Relaxed structures: B2AsSb

In B2AsSb, every Sb atom was replaced by P or Bi. Each began in the structure of B2AsSb, and the atoms and the lattice relaxed within its symmetry.

B2AsSb (P-4m2), relaxed in MS2 (VASP):
{"group": "P-4m2", "cell": {"a": 3.537, "c": 5.031}, "sites": [["As", "1c", 0.5, 0.5, 0.5], ["B", "2g", 0, 0.5, 0.7291], ["Sb", "1a", 0, 0, 0]]}

B2AsP (P-4m2), relaxed in LDA (GPAW):
{"group": "P-4m2", "cell": {"a": 3.262, "c": 4.617}, "sites": [["As", "1c", 0.5, 0.5, 0.5], ["B", "2g", 0, 0.5, 0.763], ["P", "1a", 0, 0, 0]]}

B2AsP (P-4m2), relaxed in MS2 (VASP):
{"group": "P-4m2", "cell": {"a": 3.284, "c": 4.653}, "sites": [["As", "1c", 0.5, 0.5, 0.5], ["B", "2g", 0, 0.5, 0.7635], ["P", "1a", 0, 0, 0]]}

B2AsBi (P-4m2), relaxed in r2SCAN (VASP):
{"group": "P-4m2", "cell": {"a": 3.613, "c": 5.178}, "sites": [["As", "1c", 0.5, 0.5, 0.5], ["B", "2g", 0, 0.5, 0.7194], ["Bi", "1a", 0, 0, 0]]}

B2AsBi (P-4m2), relaxed in LDA (GPAW):
{"group": "P-4m2", "cell": {"a": 3.566, "c": 5.104}, "sites": [["As", "1c", 0.5, 0.5, 0.5], ["B", "2g", 0, 0.5, 0.7197], ["Bi", "1a", 0, 0, 0]]}

B2AsBi (P-4m2), relaxed in MS2 (VASP):
{"group": "P-4m2", "cell": {"a": 3.595, "c": 5.162}, "sites": [["As", "1c", 0.5, 0.5, 0.5], ["B", "2g", 0, 0.5, 0.7184], ["Bi", "1a", 0, 0, 0]]}

B2AsBi (P-4m2), held on the lattice of B2AsSb, relaxed in r2SCAN (VASP):
{"group": "P-4m2", "cell": {"a": 3.549, "c": 5.043}, "sites": [["As", "1c", 0.5, 0.5, 0.5], ["B", "2g", 0, 0.5, 0.7183], ["Bi", "1a", 0, 0, 0]]}

B2AsBi (P-4m2), held on the lattice of B2AsSb, relaxed in PBEsol (VASP):
{"group": "P-4m2", "cell": {"a": 3.537, "c": 5.026}, "sites": [["As", "1c", 0.5, 0.5, 0.5], ["B", "2g", 0, 0.5, 0.7182], ["Bi", "1a", 0, 0, 0]]}

B2AsBi (P-4m2), held on the lattice of B2AsSb, relaxed in LDA (GPAW):
{"group": "P-4m2", "cell": {"a": 3.501, "c": 4.973}, "sites": [["As", "1c", 0.5, 0.5, 0.5], ["B", "2g", 0, 0.5, 0.7187], ["Bi", "1a", 0, 0, 0]]}

B2AsBi (P-4m2), held on the lattice of B2AsSb, relaxed in MS2 (VASP):
{"group": "P-4m2", "cell": {"a": 3.537, "c": 5.031}, "sites": [["As", "1c", 0.5, 0.5, 0.5], ["B", "2g", 0, 0.5, 0.7175], ["Bi", "1a", 0, 0, 0]]}
